Relaxed structures: In6GaP7

In In6GaP7, one In atom in 12 (site 3 of 3) was replaced by Si, Cd or Pb. All runs used one cell of 28 atoms, in which the atoms and the lattice relaxed.

In6GaP7 (Imm2), relaxed in r2SCAN+SOC (our DFT code):
{"group": "Imm2", "cell": {"a": 4.126, "b": 28.925, "c": 5.84}, "sites": [["Ga", "2b", 0, 0.5, 0.0053], ["In", "4d", 0, 0.0681, 0.002], ["In", "4d", 0, 0.2142, 0.998], ["In", "4d", 0, 0.3599, 0.9988], ["P", "2a", 0, 0, 0.2829], ["P", "4d", 0, 0.1415, 0.2442], ["P", "4d", 0, 0.2869, 0.2445], ["P", "4d", 0, 0.4335, 0.2435]]}

In6GaP7 (Imm2), relaxed in HSE06 (our DFT code):
{"group": "Imm2", "cell": {"a": 4.124, "b": 28.923, "c": 5.841}, "sites": [["Ga", "2b", 0, 0.5, 0.995], ["In", "4d", 0, 0.0683, 0.9981], ["In", "4d", 0, 0.2142, 0.0018], ["In", "4d", 0, 0.3598, 0.0011], ["P", "2a", 0, 0, 0.7187], ["P", "4d", 0, 0.1415, 0.7556], ["P", "4d", 0, 0.2869, 0.7553], ["P", "4d", 0, 0.4333, 0.7564]]}

In6GaP7 (Imm2), relaxed in LDA (CP2K):
{"group": "Imm2", "cell": {"a": 4.083, "b": 28.608, "c": 5.776}, "sites": [["Ga", "2a", 0, 0, 0.0043], ["In", "4d", 0, 0.14, 0.999], ["In", "4d", 0, 0.2858, 0.9982], ["In", "4d", 0, 0.4319, 0.0018], ["P", "2b", 0, 0.5, 0.2829], ["P", "4d", 0, 0.0665, 0.2436], ["P", "4d", 0, 0.213, 0.2447], ["P", "4d", 0, 0.3585, 0.2444]]}

Si substituting for In (site 3 of 3) in In6GaP7 (Imm2), 1 in 12, relaxed in r2SCAN (our DFT code):
28
Lattice="-4.1763 0.007 -5.7121 -4.175 -0.0067 5.7112 2.0875 14.356 2.8388" pbc="T T T"
P -4.359 1.918 -4.122
P -2.089 4.055 -1.465
P -2.086 8.261 -1.474
P -2.075 12.508 -1.491
P -6.265 0.227 -1.262
P -2.086 0.029 -1.229
Ga -4.111 0.071 0.028
Ga -0.064 0.085 0.029
In -4.145 3.94 -0.004
In -0.033 3.93 -0.006
In -4.183 8.231 -0.045
In -4.179 12.519 -0.027
P -4.195 6.094 1.359
P 0.021 6.071 1.366
P 0.005 10.291 1.374
P -4.179 10.363 1.359
P -3.994 1.907 1.586
In -6.264 1.95 2.817
In -2.089 6.024 2.79
In -6.262 6.149 2.83
In -2.089 10.313 2.814
In -6.261 10.367 2.819
Si -2.089 1.927 2.887
P -2.089 3.817 4.195
P -2.088 8.159 4.206
P -2.099 12.47 4.21
In -4.168 8.182 5.666
In -4.172 12.415 5.698

Si substituting for In (site 3 of 3) in In6GaP7 (Imm2), 1 in 12, relaxed in PBEsol (our DFT code):
28
Lattice="-4.1579 0.0043 -5.6892 -4.1563 -0.0041 5.6881 2.0785 14.2851 2.834" pbc="T T T"
P -4.333 1.904 -4.105
P -2.079 4.035 -1.457
P -2.076 8.22 -1.463
P -2.064 12.443 -1.48
P -6.237 0.221 -1.253
P -2.077 0.021 -1.224
Ga -4.1 0.071 0.021
Ga -0.057 0.086 0.021
In -4.127 3.921 0
In -0.033 3.91 -0.003
In -4.165 8.193 -0.042
In -4.16 12.462 -0.028
P 0.02 6.039 1.366
P -4.175 6.066 1.358
P 0.005 10.238 1.374
P -4.16 10.316 1.355
P -3.983 1.896 1.579
In -6.236 1.939 2.816
In -2.08 5.994 2.784
In -6.234 6.124 2.82
In -6.232 10.317 2.81
In -2.082 10.261 2.806
Si -2.08 1.922 2.88
P -2.079 3.805 4.189
P -2.08 8.119 4.194
P -2.091 12.406 4.197
In -4.149 8.142 5.647
In -4.153 12.351 5.677

Si substituting for In (site 3 of 3) in In6GaP7 (Imm2), 1 in 12, relaxed in r2SCAN+SOC (our DFT code):
28
Lattice="-4.1749 0.0072 -5.7107 -4.1737 -0.007 5.7099 2.0871 14.351 2.8374" pbc="T T T"
P -4.357 1.918 -4.121
P -2.088 4.054 -1.465
P -2.086 8.257 -1.473
P -2.074 12.503 -1.491
P -6.263 0.227 -1.262
P -2.086 0.029 -1.23
Ga -4.11 0.07 0.028
Ga -0.064 0.085 0.029
In -4.144 3.939 -0.004
In -0.032 3.929 -0.007
In -4.182 8.228 -0.045
In -4.177 12.514 -0.027
P -4.194 6.092 1.359
P 0.021 6.069 1.365
P 0.005 10.288 1.373
P -4.178 10.359 1.359
P -3.994 1.907 1.585
In -6.262 1.95 2.817
In -2.088 6.022 2.789
In -6.26 6.147 2.829
In -2.089 10.309 2.813
In -6.26 10.362 2.818
Si -2.088 1.926 2.886
P -2.088 3.816 4.194
P -2.088 8.157 4.205
P -2.098 12.465 4.209
In -4.167 8.179 5.664
In -4.171 12.41 5.696

Si substituting for In (site 3 of 3) in In6GaP7 (Imm2), 1 in 12, relaxed in HSE06 (our DFT code):
28
Lattice="-4.1627 0.0026 -5.7301 -4.1527 -0.0021 5.7228 2.0805 14.3647 2.859" pbc="T T T"
P -4.34 1.916 -4.139
P -2.08 4.063 -1.463
P -2.077 8.262 -1.475
P -2.066 12.5 -1.491
P -6.238 0.225 -1.291
P -2.077 0.018 -1.245
Ga -4.099 0.066 0.026
Ga -0.058 0.08 0.028
In -0.033 3.94 0.005
In -4.13 3.951 0.006
In -4.166 8.239 -0.04
In -4.163 12.523 -0.029
P -4.174 6.104 1.364
P 0.021 6.077 1.376
P 0.006 10.293 1.384
P -4.158 10.37 1.361
P -3.979 1.91 1.582
In -6.235 1.96 2.848
In -2.08 6.033 2.806
In -6.233 6.159 2.838
In -2.082 10.313 2.827
In -6.231 10.368 2.827
Si -2.081 1.943 2.904
P -2.076 3.83 4.214
P -2.075 8.165 4.222
P -2.088 12.466 4.224
In -4.147 8.19 5.686
In -4.151 12.415 5.717

Si substituting for In (site 3 of 3) in In6GaP7 (Imm2), 1 in 12, relaxed in LDA (CP2K):
28
Lattice="-4.1294 0.0032 -5.654 -4.1284 -0.0031 5.6533 2.0644 14.1922 2.819" pbc="T T T"
P -4.305 1.89 -4.08
P -2.062 8.168 -1.453
P -2.05 12.363 -1.47
P -2.065 4.01 -1.448
P -2.063 0.02 -1.217
P -6.196 0.218 -1.247
Ga -4.074 0.071 0.017
Ga -0.056 0.087 0.019
In -4.098 3.895 0.002
In -0.034 3.885 0
In -4.136 8.139 -0.039
In -4.132 12.38 -0.026
P -4.132 10.249 1.348
P -4.146 6.027 1.351
P 0.019 6 1.36
P 0.005 10.171 1.367
P -3.956 1.882 1.569
In -6.194 1.927 2.801
In -2.066 5.953 2.771
In -6.191 6.087 2.805
In -2.067 10.193 2.791
In -6.19 10.252 2.795
Si -2.066 1.91 2.864
P -2.065 3.78 4.167
P -2.066 8.065 4.17
P -2.077 12.326 4.171
In -4.121 8.089 5.614
In -4.125 12.271 5.644

Cd substituting for In (site 3 of 3) in In6GaP7 (Imm2), 1 in 12, relaxed in r2SCAN (our DFT code):
28
Lattice="-4.1235 -0.0002 -5.8492 -4.102 0.0002 5.8341 2.0618 14.4872 2.9251" pbc="T T T"
P -4.123 1.923 -4.444
In -2.064 10.434 -2.915
P -2.056 4.086 -1.503
P -2.057 8.305 -1.5
P -2.063 12.564 -1.502
P -6.168 -0.001 -1.29
P -2.058 0.013 -1.277
Ga -8.208 0.013 0.007
Ga -4.142 0.018 0.014
In -4.136 4.033 -0.019
In -4.114 8.266 0
In -0.004 8.276 0.006
In -4.116 12.528 0.031
In -0.002 12.531 0.017
P -4.096 1.924 1.397
P -4.098 6.161 1.422
P -0.003 6.167 1.427
P -4.106 10.379 1.418
P 0.004 10.395 1.424
In -6.162 1.973 2.882
Cd -2.056 1.973 2.933
In -6.166 6.188 2.901
In -2.055 6.204 2.938
In -2.055 10.449 2.928
P -2.043 4.105 4.327
P -2.045 8.33 4.348
P -2.039 12.573 4.342
In -4.085 4.036 5.822

Cd substituting for In (site 3 of 3) in In6GaP7 (Imm2), 1 in 12, relaxed in PBEsol (our DFT code):
28
Lattice="-4.1021 -0.0005 -5.8206 -4.0815 0.0005 5.8061 2.051 14.4138 2.9116" pbc="T T T"
P -4.113 1.915 -4.414
In -2.053 10.382 -2.898
P -2.046 4.063 -1.493
P -2.047 8.263 -1.493
P -2.053 12.502 -1.494
P -6.138 0.01 -1.29
P -2.048 0.016 -1.271
Ga -8.166 0.017 0.003
Ga -4.121 0.021 0.009
In -4.116 4.011 -0.018
In -4.093 8.223 0.002
In -0.004 8.233 0.009
In -4.095 12.466 0.032
In -0.003 12.47 0.017
P -4.067 1.915 1.399
P -4.077 6.126 1.415
P -0.003 6.132 1.421
P -4.085 10.327 1.412
P 0.004 10.342 1.417
In -6.132 1.964 2.865
Cd -2.045 1.962 2.917
In -6.134 6.156 2.888
In -2.044 6.17 2.927
In -2.044 10.397 2.916
P -2.033 4.072 4.3
P -2.034 8.287 4.327
P -2.029 12.511 4.322
In -4.063 4.014 5.795

Cd substituting for In (site 3 of 3) in In6GaP7 (Imm2), 1 in 12, relaxed in r2SCAN+SOC (our DFT code):
28
Lattice="-4.1218 -0.0002 -5.8455 -4.1035 0.0002 5.8327 2.061 14.4799 2.9233" pbc="T T T"
P -4.123 1.922 -4.441
In -2.063 10.428 -2.914
P -2.056 4.084 -1.501
P -2.057 8.301 -1.499
P -2.063 12.557 -1.5
P -6.168 -0.001 -1.288
P -2.058 0.013 -1.276
Ga -8.207 0.013 0.009
Ga -4.14 0.018 0.015
In -4.135 4.032 -0.018
In -4.114 8.263 0
In -0.004 8.272 0.006
In -4.116 12.521 0.031
In -0.002 12.524 0.016
P -4.098 1.923 1.398
P -4.099 6.158 1.422
P -0.003 6.164 1.427
P -4.107 10.374 1.419
P 0.003 10.389 1.424
In -6.163 1.972 2.883
Cd -2.056 1.972 2.931
In -6.166 6.185 2.901
In -2.055 6.201 2.937
In -2.055 10.443 2.926
P -2.045 4.103 4.326
P -2.046 8.326 4.347
P -2.041 12.566 4.341
In -4.086 4.034 5.822

Cd substituting for In (site 3 of 3) in In6GaP7 (Imm2), 1 in 12, relaxed in HSE06 (our DFT code):
28
Lattice="-4.106 0.0001 -5.8526 -4.1058 0.0002 5.8524 2.0524 14.4798 2.9264" pbc="T T T"
P -4.107 1.928 -4.456
In -2.053 10.423 -2.919
P -2.053 4.091 -1.501
P -2.054 8.301 -1.496
P -2.06 12.547 -1.498
P -2.052 0.007 -1.283
Ga -8.186 0.004 0.019
Ga -4.131 0.008 0.019
In -4.128 4.045 -0.008
In -4.106 8.266 0.004
In -0.002 8.276 0.004
In -4.106 12.51 0.034
In -0.001 12.515 0.014
P -4.103 1.93 1.398
P -4.098 6.165 1.435
P -0.009 6.171 1.433
P -4.106 10.371 1.432
P -0.001 10.388 1.43
P -4.105 14.47 1.637
In -6.158 1.975 2.914
Cd -2.053 1.975 2.95
In -6.16 6.192 2.916
In -2.054 6.207 2.945
In -2.054 10.437 2.934
P -2.053 4.111 4.339
P -2.053 8.325 4.363
P -2.046 12.556 4.357
In -4.085 4.048 5.845

Cd substituting for In (site 3 of 3) in In6GaP7 (Imm2), 1 in 12, relaxed in LDA (CP2K):
28
Lattice="-4.0762 -0.0001 -5.7835 -4.0544 0 5.7681 2.0383 14.3235 2.8919" pbc="T T T"
P -4.085 1.903 -4.387
In -2.04 10.318 -2.879
P -2.032 4.038 -1.484
P -2.034 8.212 -1.484
P -2.04 12.426 -1.486
P -6.097 0.008 -1.282
P -2.034 0.017 -1.264
Ga -8.113 0.017 0
Ga -4.093 0.021 0.007
In -4.09 3.986 -0.018
In -4.067 8.17 0.002
In -0.004 8.181 0.009
In -4.069 12.384 0.029
In -0.003 12.391 0.016
P -4.04 1.903 1.388
P -4.05 6.087 1.406
P -0.003 6.094 1.411
P -4.059 10.261 1.402
P 0.004 10.278 1.408
In -6.091 1.952 2.846
Cd -2.032 1.946 2.897
In -6.095 6.118 2.869
In -2.031 6.133 2.907
In -2.031 10.333 2.898
P -2.019 4.046 4.27
P -2.021 8.236 4.299
P -2.015 12.434 4.293
In -4.036 3.989 5.758

Pb substituting for In (site 3 of 3) in In6GaP7 (Imm2), 1 in 12, relaxed in r2SCAN (our DFT code):
28
Lattice="-4.1469 0.0014 -5.8841 -4.1484 -0.0014 5.8852 2.0735 14.5412 2.9386" pbc="T T T"
P -4.033 1.938 -4.544
In -2.073 1.977 -2.907
Ga -2.066 14.497 -2.912
P -2.074 4.119 -1.505
P -2.076 8.338 -1.497
P -2.077 12.582 -1.5
In -4.149 4.112 -0.012
In -4.149 8.301 -0.011
In -4.147 12.49 0.007
In 0 12.553 0.011
P -4.262 1.938 1.342
P -0.002 6.224 1.446
P -0.002 10.432 1.443
P -4.145 6.206 1.45
P -4.147 10.391 1.451
P -4.147 14.399 1.708
P 0 14.531 1.667
Pb -2.075 1.976 2.936
In -6.222 6.234 2.93
In -2.074 6.308 2.923
In -6.222 10.452 2.935
In -2.075 10.482 2.935
Ga -2.08 14.504 2.973
P -2.074 4.248 4.409
P -2.074 8.385 4.394
P -2.07 12.599 4.388
In -4.146 4.117 5.873
In -4.148 8.326 5.872

Pb substituting for In (site 3 of 3) in In6GaP7 (Imm2), 1 in 12, relaxed in PBEsol (our DFT code):
28
Lattice="-4.1335 0 -5.8567 -4.1266 0 5.8518 2.0667 14.4738 2.9283" pbc="T T T"
P -4.014 1.928 -4.513
In -2.07 1.969 -2.877
Ga -2.06 14.431 -2.9
P -2.065 4.103 -1.49
P -2.066 8.301 -1.488
P -2.064 12.523 -1.493
In -4.134 4.091 -0.01
In -4.131 8.265 -0.013
In -4.131 12.437 -0.002
In -0.002 12.493 0.016
P -4.251 1.929 1.341
P -4.129 6.178 1.441
P 0.002 6.193 1.441
P -4.127 10.348 1.44
P 0.001 10.383 1.439
P -4.125 14.347 1.687
P 0.001 14.461 1.666
Pb -2.066 1.968 2.907
In -6.194 6.209 2.916
In -2.064 6.273 2.905
In -6.193 10.405 2.917
In -2.065 10.431 2.919
Ga -2.07 14.437 2.955
P -2.06 4.212 4.381
P -2.061 8.341 4.371
P -2.063 12.538 4.365
In -4.124 4.098 5.844
In -4.127 8.288 5.841

Pb substituting for In (site 3 of 3) in In6GaP7 (Imm2), 1 in 12, relaxed in r2SCAN+SOC (our DFT code):
28
Lattice="-4.1445 0.0014 -5.8805 -4.1464 -0.0014 5.8818 2.0723 14.5329 2.9369" pbc="T T T"
P -4.032 1.937 -4.539
In -2.072 1.977 -2.905
Ga -2.065 14.49 -2.911
P -2.073 4.117 -1.503
P -2.075 8.333 -1.496
P -2.076 12.575 -1.499
In -4.147 4.109 -0.012
In -4.147 8.297 -0.011
In -4.145 12.486 0.006
In 0 12.546 0.012
P -4.258 1.937 1.344
P -4.143 6.203 1.449
P -0.002 6.22 1.445
P -4.145 10.386 1.45
P -0.002 10.427 1.443
P -4.144 14.395 1.705
P -0.001 14.523 1.666
Pb -2.073 1.975 2.933
In -6.218 6.23 2.929
In -2.073 6.301 2.922
In -6.218 10.446 2.934
In -2.074 10.476 2.934
Ga -2.079 14.497 2.971
P -2.073 4.241 4.406
P -2.073 8.379 4.392
P -2.07 12.592 4.386
In -4.143 4.114 5.869
In -4.146 8.321 5.869

Pb substituting for In (site 3 of 3) in In6GaP7 (Imm2), 1 in 12, relaxed in HSE06 (our DFT code):
28
Lattice="-4.1438 0.0024 -5.8817 -4.1461 -0.0024 5.8833 2.0719 14.52 2.935" pbc="T T T"
P -4.024 1.944 -4.54
In -2.071 1.981 -2.905
Ga -2.062 14.478 -2.913
P -2.072 4.117 -1.499
P -2.074 8.326 -1.496
P -2.076 12.559 -1.499
In -4.152 4.109 -0.016
In -4.147 8.289 -0.013
In -4.144 12.471 0.006
In 0 12.533 0.009
P -4.264 1.943 1.345
P -4.144 6.199 1.45
P -0.001 6.216 1.446
P -0.002 10.416 1.443
P -4.146 10.373 1.451
P -4.145 14.381 1.698
P 0 14.511 1.657
Pb -2.072 1.973 2.926
In -6.218 6.224 2.93
In -2.073 6.293 2.92
In -6.218 10.434 2.934
In -2.074 10.463 2.932
Ga -2.082 14.484 2.968
P -2.074 4.236 4.404
P -2.073 8.37 4.392
P -2.069 12.574 4.387
In -4.139 4.114 5.869
In -4.145 8.313 5.87

Pb substituting for In (site 3 of 3) in In6GaP7 (Imm2), 1 in 12, relaxed in LDA (CP2K):
28
Lattice="-4.1058 -0.0005 -5.8127 -4.0972 0.0004 5.8067 2.0531 14.3703 2.9076" pbc="T T T"
P -4.009 1.912 -4.457
In -2.056 1.957 -2.855
Ga -2.05 14.335 -2.878
P -2.051 4.075 -1.478
P -2.051 8.244 -1.477
P -2.048 12.439 -1.485
In -4.103 4.054 -0.007
In -4.103 8.21 -0.014
In -4.102 12.363 -0.004
In -0.001 12.404 0.016
P -4.199 1.912 1.351
P -4.102 6.133 1.426
P 0.005 6.143 1.428
P -4.098 10.284 1.424
P 0.002 10.307 1.428
P -4.097 14.275 1.667
P 0.001 14.358 1.654
Pb -2.052 1.956 2.889
In -6.15 6.166 2.894
In -2.049 6.212 2.881
In -6.149 10.333 2.894
In -2.051 10.352 2.897
Ga -2.052 14.34 2.933
P -2.045 4.152 4.342
P -2.045 8.271 4.333
P -2.05 12.45 4.327
In -4.097 4.059 5.802
In -4.096 8.226 5.796
